Relaxed structures: YNbIr2Sb2

Films of YNbIr2Sb2 were cut with (010), (100) or (110) faces. Each has the bulk's composition, and bare surfaces. Indices refer to the conventional cell of the ordered crystal (Pmn21). On the cubic axes of the simpler crystal in which Y and Nb aren't told apart, (010) is of the type {110}, (100) is of the type {110} and (110) is of the type {310}. The in-plane lattice was held at the bulk's, and all atoms relaxed.

The (010) surface of YNbIr2Sb2 (Pmn21), 9.0 Å film, relaxed in r2SCAN:
12
Lattice="6.3586 0 0 0 4.4968 0 0 0 19.7134" pbc="T T F"
Y 6.316 0 6.418
Sb 3.156 0 6.493
Ir 1.684 2.248 6.829
Sb 6.236 2.248 8.724
Nb 3.145 2.248 8.776
Ir 4.677 0 8.858
Nb 6.324 0 10.937
Ir 1.498 2.248 10.855
Sb 3.057 0 10.989
Ir 4.863 0 12.884
Sb 6.335 2.248 13.221
Y 3.136 2.248 13.295

The (010) surface of YNbIr2Sb2 (Pmn21), 9.0 Å film, relaxed in PBEsol:
12
Lattice="6.3163 0 0 0 4.4691 0 0 0 19.7134" pbc="T T F"
Y 6.268 0 6.435
Sb 3.124 0 6.522
Ir 1.668 2.235 6.837
Sb 6.197 2.235 8.739
Nb 3.135 2.235 8.782
Ir 4.655 0 8.857
Nb 6.293 0 10.931
Ir 1.497 2.235 10.856
Sb 3.039 0 10.974
Ir 4.826 0 12.876
Sb 6.282 2.235 13.192
Y 3.11 2.235 13.278

The (100) surface of YNbIr2Sb2 (Pmn21), 8.9 Å film, relaxed in r2SCAN:
24
Lattice="9.026 0 0 0 6.3586 0 0 0 19.7038" pbc="T T F"
Sb 3.406 6.076 6.314
Sb 7.856 0.047 6.356
Y 7.88 3.214 6.392
Ir 1.344 1.714 6.606
Nb 3.407 3.066 6.704
Ir 5.478 1.472 6.758
Y 1.152 0.045 8.642
Sb 1.069 3.261 8.748
Ir 7.731 4.846 8.713
Nb 5.591 6.274 8.703
Sb 5.702 3.118 8.775
Ir 3.483 4.579 8.761
Ir 5.543 1.4 10.943
Sb 3.324 6.298 10.929
Sb 7.957 0.082 10.956
Ir 1.295 1.666 10.991
Nb 3.435 3.094 11.001
Y 7.874 3.224 11.062
Ir 3.548 4.652 12.946
Nb 5.619 6.246 13
Ir 7.682 4.893 13.097
Y 1.145 0.034 13.312
Sb 1.17 3.226 13.348
Sb 5.62 2.897 13.39

The (100) surface of YNbIr2Sb2 (Pmn21), 8.9 Å film, relaxed in PBEsol:
24
Lattice="8.9511 0 0 0 6.3163 0 0 0 19.7038" pbc="T T F"
Sb 3.367 6.052 6.339
Sb 7.8 0.079 6.415
Y 7.801 3.201 6.399
Ir 1.308 1.682 6.618
Nb 3.375 3.045 6.71
Ir 5.429 1.465 6.768
Y 1.148 0.037 8.661
Ir 7.681 4.803 8.708
Nb 5.541 6.226 8.712
Sb 5.649 3.09 8.785
Sb 1.058 3.229 8.751
Ir 3.449 4.551 8.759
Ir 5.502 1.392 10.945
Sb 3.302 6.249 10.919
Sb 7.893 0.071 10.952
Ir 1.27 1.645 10.996
Nb 3.41 3.068 10.992
Y 7.803 3.195 11.043
Ir 3.522 4.623 12.936
Nb 5.576 6.203 12.994
Ir 7.643 4.84 13.085
Y 1.151 0.043 13.305
Sb 1.152 3.237 13.289
Sb 5.585 2.894 13.365

The (110) surface of YNbIr2Sb2 (Pmn21), 8.0 Å film, relaxed in r2SCAN:
24
Lattice="6.3586 0 0 0 10.0841 0 0 0 20.0123" pbc="T T F"
Y 3.128 2.087 6.445
Sb 6.301 2.195 6.383
Ir 4.661 6.807 6.88
Sb 2.892 4.987 7.492
Nb 6.211 5.035 7.647
Ir 1.85 9.893 7.629
Sb 6.353 8.102 8.35
Ir 4.781 3.178 8.511
Nb 3.158 7.974 8.602
Y 0.044 0.96 9.365
Sb 3.262 1.038 9.459
Ir 1.428 6.149 9.542
Ir 4.607 8.965 10.471
Sb 0.083 3.993 10.554
Y 3.223 4.07 10.648
Nb 6.338 7.141 11.41
Ir 1.602 1.853 11.501
Sb 3.173 7.013 11.662
Ir 5.029 5.222 12.383
Nb 3.032 10.08 12.366
Sb 6.072 0.044 12.52
Ir 1.482 8.308 13.132
Sb 3.122 2.835 13.629
Y 6.308 2.944 13.567

The (110) surface of YNbIr2Sb2 (Pmn21), 8.0 Å film, relaxed in PBEsol:
24
Lattice="6.3163 0 0 0 10.0047 0 0 0 20.0123" pbc="T T F"
Y 3.152 2.037 6.45
Sb 0.011 2.114 6.463
Ir 4.622 6.762 6.894
Sb 2.872 4.935 7.49
Ir 1.803 9.847 7.632
Nb 6.181 5 7.653
Sb 6.297 8.051 8.374
Ir 4.74 3.133 8.498
Nb 3.121 7.914 8.603
Y 0.028 0.948 9.408
Sb 3.223 1.031 9.47
Ir 1.41 6.097 9.534
Sb 0.064 3.96 10.542
Ir 4.568 8.899 10.478
Y 3.186 4.043 10.604
Nb 6.279 7.082 11.409
Ir 1.582 1.859 11.515
Sb 3.139 6.945 11.638
Ir 4.961 5.149 12.38
Nb 3.023 9.996 12.36
Sb 6.03 0.056 12.522
Ir 1.464 8.234 13.119
Sb 3.169 2.877 13.55
Y 6.31 2.955 13.562
